Monoclinic Au2InBi2 from first principles

The starting structure is a calculated one from the Alexandria database (agm005828344).

PBEsol: plane-wave DFT (VASP), gave the structure
SevenNet-0: machine-learned potential, relaxed for itself

Computing times, on virtual CPUs of a shared Intel Xeon server
Method | k-points | One run
PBEsol (VASP) | 5×7×3 | 3.2 min on 2 CPUs
TM (VASP) | 5×7×3 | 6.8 min on 2 CPUs
SevenNet-0 | n/a | under 1 s on 1 CPU
One run is the wall time to compute the 10-atom cell from scratch, at fixed geometry with those k-points, plus any analysis of its bands, orbitals and charges, which differs between methods.

The density of states is a broadened average over interpolated bands, and can be 20% or more from the value at the Fermi level itself. The k-mesh alone can make changes of about 3% in the density of states, so its trend here is hardly resolved.

data_Au2InBi2
_symmetry_space_group_name_H-M 'P21/m'
_symmetry_Int_Tables_number 11
_cell_length_a 5.797
_cell_length_b 4.515
_cell_length_c 9.804
_cell_angle_alpha 90
_cell_angle_beta 90.5
_cell_angle_gamma 90
loop_
_atom_site_label
_atom_site_fract_x
_atom_site_fract_y
_atom_site_fract_z
In1 0.1195 0.25 0.2995
Au1 0.1775 0.75 0.4795
Au2 0.2283 0.75 0.1497
Bi1 0.366 0.25 0.6363
Bi2 0.2601 0.25 0.9666

At 0 K, SevenNet-0 finds no imaginary vibration in a supercell of 80 atoms.

Property | Method and value
Formation energy (eV/atom) | PBEsol gives −0.053, SevenNet-0 gives −0.093
Volume per atom (Å³) | PBEsol gives 25.66, SevenNet-0 gives 26.82
Bulk modulus (GPa) | SevenNet-0 gives 50
Density of states at E_F (states/eV per atom) | PBEsol gives 0.36

It has no band gap in PBEsol, and the states at the Fermi level are mainly Bi p and Au d. With 7×9×4 k-points in place of 5×7×3, PBEsol gives a density of states at E_F of 0.40 states/eV per atom. r2SCAN in the program VASP has no result, as its relaxation didn't settle in 14 steps. r2SCAN in the program GPAW has no result, as its relaxation didn't settle in 14 steps.